Relaxed structures: Ga2SeS

In Ga2SeS, every Ga atom was replaced by Al or In. Each began in the structure of Ga2SeS, and the atoms and the lattice relaxed within its symmetry.

Ga2SeS (P3m1), relaxed in HSE06+D3 (VASP):
{"group": "P3m1", "cell": {"a": 3.676, "c": 16.139}, "sites": [["Ga", "1a", 0, 0, 0.4165], ["Ga", "1a", 0, 0, 0.5685], ["Ga", "1b", "1/3", "2/3", 0.0835], ["Ga", "1b", "1/3", "2/3", 0.9314], ["S", "1a", 0, 0, 0.1469], ["S", "1c", "2/3", "1/3", 0.3531], ["Se", "1a", 0, 0, 0.8576], ["Se", "1c", "2/3", "1/3", 0.6425]]}

Ga2SeS (P3m1), relaxed in BEEF-vdW (VASP):
{"group": "P3m1", "cell": {"a": 3.749, "c": 16.646}, "sites": [["Ga", "1a", 0, 0, 0.4166], ["Ga", "1a", 0, 0, 0.5661], ["Ga", "1b", "1/3", "2/3", 0.0834], ["Ga", "1b", "1/3", "2/3", 0.9339], ["S", "1a", 0, 0, 0.1455], ["S", "1c", "2/3", "1/3", 0.3545], ["Se", "1a", 0, 0, 0.861], ["Se", "1c", "2/3", "1/3", 0.6391]]}

Ga2SeS (P3m1), relaxed in LDA (Quantum ESPRESSO):
{"group": "P3m1", "cell": {"a": 3.628, "c": 15.358}, "sites": [["Ga", "1a", 0, 0, 0.4134], ["Ga", "1a", 0, 0, 0.5701], ["Ga", "1b", "1/3", "2/3", 0.0866], ["Ga", "1b", "1/3", "2/3", 0.9299], ["S", "1a", 0, 0, 0.154], ["S", "1c", "2/3", "1/3", 0.346], ["Se", "1a", 0, 0, 0.8515], ["Se", "1c", "2/3", "1/3", 0.6485]]}

Ga2SeS (P3m1), relaxed in r2SCAN+D3(BJ)-ATM (our DFT code):
{"group": "P3m1", "cell": {"a": 3.673, "c": 15.873}, "sites": [["Ga", "1a", 0, 0, 0.4152], ["Ga", "1a", 0, 0, 0.5686], ["Ga", "1b", "1/3", "2/3", 0.0848], ["Ga", "1b", "1/3", "2/3", 0.9314], ["S", "1a", 0, 0, 0.1493], ["S", "1c", "2/3", "1/3", 0.3507], ["Se", "1a", 0, 0, 0.8563], ["Se", "1c", "2/3", "1/3", 0.6437]]}

Ga2SeS (P3m1), relaxed in rev-vdW-DF2 (CP2K):
{"group": "P3m1", "cell": {"a": 3.715, "c": 15.809}, "sites": [["Ga", "1a", 0, 0, 0.4098], ["Ga", "1a", 0, 0, 0.5659], ["Ga", "1b", "1/3", "2/3", 0.0901], ["Ga", "1b", "1/3", "2/3", 0.9343], ["S", "1a", 0, 0, 0.1562], ["S", "1c", "2/3", "1/3", 0.3435], ["Se", "1a", 0, 0, 0.8563], ["Se", "1c", "2/3", "1/3", 0.6438]]}

Al2SeS (P3m1), relaxed in HSE06+D3 (VASP):
{"group": "P3m1", "cell": {"a": 3.641, "c": 16.478}, "sites": [["Al", "1a", 0, 0, 0.4142], ["Al", "1a", 0, 0, 0.5706], ["Al", "1b", "1/3", "2/3", 0.0858], ["Al", "1b", "1/3", "2/3", 0.9294], ["S", "1a", 0, 0, 0.1466], ["S", "1c", "2/3", "1/3", 0.3534], ["Se", "1a", 0, 0, 0.8574], ["Se", "1c", "2/3", "1/3", 0.6426]]}

Al2SeS (P3m1), relaxed in rVV10 (our DFT code):
{"group": "P3m1", "cell": {"a": 3.71, "c": 16.051}, "sites": [["Al", "1a", 0, 0, 0.4109], ["Al", "1a", 0, 0, 0.5721], ["Al", "1b", "1/3", "2/3", 0.0891], ["Al", "1b", "1/3", "2/3", 0.9278], ["S", "1a", 0, 0, 0.1518], ["S", "1c", "2/3", "1/3", 0.3483], ["Se", "1a", 0, 0, 0.8528], ["Se", "1c", "2/3", "1/3", 0.6472]]}

Al2SeS (P3m1), relaxed in r2SCAN+D3(BJ) (our DFT code):
{"group": "P3m1", "cell": {"a": 3.65, "c": 16.129}, "sites": [["Al", "1a", 0, 0, 0.412], ["Al", "1a", 0, 0, 0.5718], ["Al", "1b", "1/3", "2/3", 0.088], ["Al", "1b", "1/3", "2/3", 0.9282], ["S", "1a", 0, 0, 0.15], ["S", "1c", "2/3", "1/3", 0.3501], ["Se", "1a", 0, 0, 0.8548], ["Se", "1c", "2/3", "1/3", 0.6452]]}

Al2SeS (P3m1), relaxed in BEEF-vdW (VASP):
{"group": "P3m1", "cell": {"a": 3.7, "c": 16.938}, "sites": [["Al", "1a", 0, 0, 0.415], ["Al", "1a", 0, 0, 0.568], ["Al", "1b", "1/3", "2/3", 0.085], ["Al", "1b", "1/3", "2/3", 0.9319], ["S", "1a", 0, 0, 0.1442], ["S", "1c", "2/3", "1/3", 0.3559], ["Se", "1a", 0, 0, 0.861], ["Se", "1c", "2/3", "1/3", 0.639]]}

Al2SeS (P3m1), relaxed in LDA (Quantum ESPRESSO):
{"group": "P3m1", "cell": {"a": 3.608, "c": 15.82}, "sites": [["Al", "1a", 0, 0, 0.4109], ["Al", "1a", 0, 0, 0.5727], ["Al", "1b", "1/3", "2/3", 0.0891], ["Al", "1b", "1/3", "2/3", 0.9272], ["S", "1a", 0, 0, 0.1538], ["S", "1c", "2/3", "1/3", 0.3463], ["Se", "1a", 0, 0, 0.8509], ["Se", "1c", "2/3", "1/3", 0.6491]]}

Al2SeS (P3m1), relaxed in r2SCAN+D3(BJ)-ATM (our DFT code):
{"group": "P3m1", "cell": {"a": 3.655, "c": 16.205}, "sites": [["Al", "1a", 0, 0, 0.4123], ["Al", "1a", 0, 0, 0.5714], ["Al", "1b", "1/3", "2/3", 0.0877], ["Al", "1b", "1/3", "2/3", 0.9285], ["S", "1a", 0, 0, 0.1493], ["S", "1c", "2/3", "1/3", 0.3507], ["Se", "1a", 0, 0, 0.8555], ["Se", "1c", "2/3", "1/3", 0.6445]]}

In2SeS (P3m1), relaxed in HSE06+D3 (VASP):
{"group": "P3m1", "cell": {"a": 3.95, "c": 16.847}, "sites": [["In", "1a", 0, 0, 0.4097], ["In", "1a", 0, 0, 0.5754], ["In", "1b", "1/3", "2/3", 0.0902], ["In", "1b", "1/3", "2/3", 0.9246], ["S", "1a", 0, 0, 0.1559], ["S", "1c", "2/3", "1/3", 0.3441], ["Se", "1a", 0, 0, 0.848], ["Se", "1c", "2/3", "1/3", 0.6521]]}

In2SeS (P3m1), relaxed in rVV10 (our DFT code):
{"group": "P3m1", "cell": {"a": 4.031, "c": 16.423}, "sites": [["In", "1a", 0, 0, 0.405], ["In", "1a", 0, 0, 0.5777], ["In", "1b", "1/3", "2/3", 0.0948], ["In", "1b", "1/3", "2/3", 0.9222], ["S", "1a", 0, 0, 0.1638], ["S", "1c", "2/3", "1/3", 0.3363], ["Se", "1a", 0, 0, 0.8413], ["Se", "1c", "2/3", "1/3", 0.6589]]}

In2SeS (P3m1), relaxed in r2SCAN+D3(BJ) (our DFT code):
{"group": "P3m1", "cell": {"a": 3.948, "c": 16.552}, "sites": [["In", "1a", 0, 0, 0.4075], ["In", "1a", 0, 0, 0.5759], ["In", "1b", "1/3", "2/3", 0.0925], ["In", "1b", "1/3", "2/3", 0.9241], ["S", "1a", 0, 0, 0.1601], ["S", "1c", "2/3", "1/3", 0.34], ["Se", "1a", 0, 0, 0.8453], ["Se", "1c", "2/3", "1/3", 0.6547]]}

In2SeS (P3m1), relaxed in BEEF-vdW (VASP):
{"group": "P3m1", "cell": {"a": 4.041, "c": 17.567}, "sites": [["In", "1a", 0, 0, 0.4105], ["In", "1a", 0, 0, 0.5731], ["In", "1b", "1/3", "2/3", 0.0895], ["In", "1b", "1/3", "2/3", 0.9269], ["S", "1a", 0, 0, 0.1534], ["S", "1c", "2/3", "1/3", 0.3466], ["Se", "1a", 0, 0, 0.8518], ["Se", "1c", "2/3", "1/3", 0.6483]]}

In2SeS (P3m1), relaxed in LDA (Quantum ESPRESSO):
{"group": "P3m1", "cell": {"a": 3.894, "c": 15.951}, "sites": [["In", "1a", 0, 0, 0.4057], ["In", "1a", 0, 0, 0.5775], ["In", "1b", "1/3", "2/3", 0.0942], ["In", "1b", "1/3", "2/3", 0.9224], ["S", "1a", 0, 0, 0.1649], ["S", "1c", "2/3", "1/3", 0.3352], ["Se", "1a", 0, 0, 0.8402], ["Se", "1c", "2/3", "1/3", 0.6599]]}

In2SeS (P3m1), relaxed in r2SCAN+D3(BJ)-ATM (our DFT code):
{"group": "P3m1", "cell": {"a": 3.952, "c": 16.626}, "sites": [["In", "1a", 0, 0, 0.4077], ["In", "1a", 0, 0, 0.5756], ["In", "1b", "1/3", "2/3", 0.0922], ["In", "1b", "1/3", "2/3", 0.9244], ["S", "1a", 0, 0, 0.1595], ["S", "1c", "2/3", "1/3", 0.3406], ["Se", "1a", 0, 0, 0.846], ["Se", "1c", "2/3", "1/3", 0.654]]}

In2SeS (P3m1), relaxed in rev-vdW-DF2 (CP2K):
{"group": "P3m1", "cell": {"a": 3.994, "c": 16.507}, "sites": [["In", "1a", 0, 0, 0.4056], ["In", "1a", 0, 0, 0.5765], ["In", "1b", "1/3", "2/3", 0.0944], ["In", "1b", "1/3", "2/3", 0.9234], ["S", "1a", 0, 0, 0.1638], ["S", "1c", "2/3", "1/3", 0.3363], ["Se", "1a", 0, 0, 0.8422], ["Se", "1c", "2/3", "1/3", 0.6579]]}

Al2SeS (P3m1), held on the lattice of Ga2SeS, relaxed in HSE06+D3 (VASP):
{"group": "P3m1", "cell": {"a": 3.672, "c": 16.05}, "sites": [["Al", "1a", 0, 0, 0.4122], ["Al", "1a", 0, 0, 0.5722], ["Al", "1b", "1/3", "2/3", 0.0878], ["Al", "1b", "1/3", "2/3", 0.9278], ["S", "1a", 0, 0, 0.1491], ["S", "1c", "2/3", "1/3", 0.3509], ["Se", "1a", 0, 0, 0.855], ["Se", "1c", "2/3", "1/3", 0.645]]}

Al2SeS (P3m1), held on the lattice of Ga2SeS, relaxed in rVV10 (our DFT code):
{"group": "P3m1", "cell": {"a": 3.751, "c": 15.729}, "sites": [["Al", "1a", 0, 0, 0.4092], ["Al", "1a", 0, 0, 0.5732], ["Al", "1b", "1/3", "2/3", 0.0908], ["Al", "1b", "1/3", "2/3", 0.9267], ["S", "1a", 0, 0, 0.1532], ["S", "1c", "2/3", "1/3", 0.3469], ["Se", "1a", 0, 0, 0.8516], ["Se", "1c", "2/3", "1/3", 0.6484]]}

Al2SeS (P3m1), held on the lattice of Ga2SeS, relaxed in r2SCAN+D3(BJ) (our DFT code):
{"group": "P3m1", "cell": {"a": 3.668, "c": 15.783}, "sites": [["Al", "1a", 0, 0, 0.4103], ["Al", "1a", 0, 0, 0.573], ["Al", "1b", "1/3", "2/3", 0.0896], ["Al", "1b", "1/3", "2/3", 0.9269], ["S", "1a", 0, 0, 0.1521], ["S", "1c", "2/3", "1/3", 0.348], ["Se", "1a", 0, 0, 0.8527], ["Se", "1c", "2/3", "1/3", 0.6473]]}

Al2SeS (P3m1), held on the lattice of Ga2SeS, relaxed in BEEF-vdW (VASP):
{"group": "P3m1", "cell": {"a": 3.749, "c": 16.68}, "sites": [["Al", "1a", 0, 0, 0.4139], ["Al", "1a", 0, 0, 0.5691], ["Al", "1b", "1/3", "2/3", 0.0861], ["Al", "1b", "1/3", "2/3", 0.9309], ["S", "1a", 0, 0, 0.1447], ["S", "1c", "2/3", "1/3", 0.3554], ["Se", "1a", 0, 0, 0.8603], ["Se", "1c", "2/3", "1/3", 0.6397]]}

Al2SeS (P3m1), held on the lattice of Ga2SeS, relaxed in LDA (Quantum ESPRESSO):
{"group": "P3m1", "cell": {"a": 3.629, "c": 15.355}, "sites": [["Al", "1a", 0, 0, 0.4086], ["Al", "1a", 0, 0, 0.5744], ["Al", "1b", "1/3", "2/3", 0.0913], ["Al", "1b", "1/3", "2/3", 0.9255], ["S", "1a", 0, 0, 0.1569], ["S", "1c", "2/3", "1/3", 0.3432], ["Se", "1a", 0, 0, 0.8479], ["Se", "1c", "2/3", "1/3", 0.6521]]}

Al2SeS (P3m1), held on the lattice of Ga2SeS, relaxed in r2SCAN+D3(BJ)-ATM (our DFT code):
{"group": "P3m1", "cell": {"a": 3.673, "c": 15.879}, "sites": [["Al", "1a", 0, 0, 0.4107], ["Al", "1a", 0, 0, 0.5727], ["Al", "1b", "1/3", "2/3", 0.0893], ["Al", "1b", "1/3", "2/3", 0.9273], ["S", "1a", 0, 0, 0.1513], ["S", "1c", "2/3", "1/3", 0.3488], ["Se", "1a", 0, 0, 0.8536], ["Se", "1c", "2/3", "1/3", 0.6464]]}
